Relaxed structures: Sc2Ti2O7

Biaxial strain was applied to Sc2Ti2O7 in the (010) plane. Positive strain is tensile. The atoms and the rest of the lattice relaxed, so that the only stress is the imposed one.

Sc2Ti2O7 (C2/m), -0.75% biaxial strain in the (010) plane, relaxed in r2SCAN (VASP):
{"group": "C2/m", "cell": {"a": 6.326, "b": 9.007, "c": 5.143, "beta": 100.32}, "sites": [["O", "2c", 0, 0, 0.5], ["O", "4i", 0.068, 0.5, 0.2681], ["O", "8j", 0.2281, 0.1721, 0.1997], ["Sc", "4g", 0, 0.3128, 0], ["Ti", "4i", 0.2451, 0.5, 0.6071]]}

Sc2Ti2O7 (C2/m), -0.75% biaxial strain in the (010) plane, relaxed in PBEsol (VASP):
{"group": "C2/m", "cell": {"a": 6.296, "b": 8.96, "c": 5.126, "beta": 100.22}, "sites": [["O", "2c", 0, 0, 0.5], ["O", "4i", 0.0678, 0.5, 0.2673], ["O", "8j", 0.2279, 0.1725, 0.1992], ["Sc", "4g", 0, 0.3129, 0], ["Ti", "4i", 0.2443, 0.5, 0.6074]]}

Sc2Ti2O7 (C2/m), +0.75% biaxial strain in the (010) plane, relaxed in r2SCAN (VASP):
{"group": "C2/m", "cell": {"a": 6.422, "b": 8.841, "c": 5.221, "beta": 100.32}, "sites": [["O", "2c", 0, 0, 0.5], ["O", "4i", 0.068, 0.5, 0.2694], ["O", "8j", 0.2293, 0.1726, 0.1998], ["Sc", "4g", 0, 0.3124, 0], ["Ti", "4i", 0.246, 0.5, 0.6031]]}

Sc2Ti2O7 (C2/m), +0.75% biaxial strain in the (010) plane, relaxed in PBEsol (VASP):
{"group": "C2/m", "cell": {"a": 6.391, "b": 8.791, "c": 5.203, "beta": 100.22}, "sites": [["O", "2c", 0, 0, 0.5], ["O", "4i", 0.0675, 0.5, 0.2687], ["O", "8j", 0.2292, 0.1731, 0.1994], ["Sc", "4g", 0, 0.3125, 0], ["Ti", "4i", 0.2451, 0.5, 0.6033]]}

Sc2Ti2O7 (C2/m), +1.5% biaxial strain in the (010) plane, relaxed in r2SCAN (VASP):
{"group": "C2/m", "cell": {"a": 6.469, "b": 8.76, "c": 5.259, "beta": 100.32}, "sites": [["O", "2c", 0, 0, 0.5], ["O", "4i", 0.068, 0.5, 0.27], ["O", "8j", 0.2299, 0.1728, 0.1999], ["Sc", "4g", 0, 0.3121, 0], ["Ti", "4i", 0.2465, 0.5, 0.6011]]}

Sc2Ti2O7 (C2/m), +1.5% biaxial strain in the (010) plane, relaxed in PBEsol (VASP):
{"group": "C2/m", "cell": {"a": 6.439, "b": 8.71, "c": 5.242, "beta": 100.22}, "sites": [["O", "2c", 0, 0, 0.5], ["O", "4i", 0.0675, 0.5, 0.2693], ["O", "8j", 0.2298, 0.1734, 0.1995], ["Sc", "4g", 0, 0.3122, 0], ["Ti", "4i", 0.2456, 0.5, 0.6014]]}

Sc2Ti2O7 (C2/m), +1.5% biaxial strain in the (010) plane, other dimensions held, relaxed in r2SCAN (VASP):
{"group": "C2/m", "cell": {"a": 6.469, "b": 8.923, "c": 5.259, "beta": 100.32}, "sites": [["O", "2c", 0, 0, 0.5], ["O", "4i", 0.0682, 0.5, 0.2709], ["O", "8j", 0.2279, 0.1707, 0.1968], ["Sc", "4g", 0, 0.3131, 0], ["Ti", "4i", 0.2472, 0.5, 0.6044]]}

Sc2Ti2O7 (C2/m), +1.5% biaxial strain in the (010) plane, other dimensions held, relaxed in PBEsol (VASP):
{"group": "C2/m", "cell": {"a": 6.439, "b": 8.876, "c": 5.242, "beta": 100.22}, "sites": [["O", "2c", 0, 0, 0.5], ["O", "4i", 0.0676, 0.5, 0.2702], ["O", "8j", 0.2277, 0.1711, 0.1961], ["Sc", "4g", 0, 0.3132, 0], ["Ti", "4i", 0.2463, 0.5, 0.6049]]}
